Pb2SnGeS4 (Pm)

The starting structure is that of PbSnS2 (Pmc2_1), with half of the Sn replaced by Ge in one ordered arrangement.

Method
The geometry is from rev-vdW-DF2 (Quantum ESPRESSO, 50 Ry cutoff) under symmetry constraints. Single-point runs followed with the hybrid HSE06@PBE (GPAW), r2SCAN+rVV10 (VASP) and optB88-vdW (VASP).

Computing times, on virtual CPUs of a shared server
Method | k-points | One run
rev-vdW-DF2 (Quantum ESPRESSO) | 6×6×2 | 69 s on 8 CPUs
optB88-vdW (VASP) | 6×6×2 | not given
r2SCAN+rVV10 (VASP) | 6×6×2 | not given
HSE06@PBE (GPAW) | 3×3×1 | not given
One run is the wall time to compute the 8-atom cell from scratch, at fixed geometry with those k-points, plus any analysis of its bands, orbitals and charges, which differs between methods.

The HSE06@PBE k-mesh misses a band edge, which was reached by a step of 0.23 eV along the rev-vdW-DF2 bands. Spin-orbit coupling is left out of the properties listed below, though the crystal holds Pb. The formation energy's elemental references include the S8 molecule.

Structure
The crystal is monoclinic (Pm). Its primitive cell in fractional coordinates:
a, b, c = 4.291, 4.005, 11.326 Å; α, β, γ = 90°, 89.77°, 90°
S 0.2531 0 0.8642
S 0.7778 0 0.3587
S 0.3036 0.5 0.149
S 0.6917 0.5 0.6622
Ge 0.6098 0.5 0.8696
Sn 0.3699 0.5 0.3737
Pb 0.136 0 0.6172
Pb 0.858 0 0.1054

Ge has 3 S at 2.37 to 2.52 Å.

Properties
Property | Method and value
Band gap (eV) | rev-vdW-DF2 gives 0.73, HSE06@PBE gives 1.25, r2SCAN+rVV10 gives 0.97, optB88-vdW gives 0.78
Formation energy (eV/atom) | rev-vdW-DF2 gives −0.552
Volume per atom (Å³) | rev-vdW-DF2 gives 24.33
Harmonic-mean hole mass (m_e) | r2SCAN+rVV10 gives 0.47, optB88-vdW gives 0.57

In rev-vdW-DF2 the gap is indirect; the valence edge is mainly S p and Sn s; the conduction edge is mainly Pb p and S s.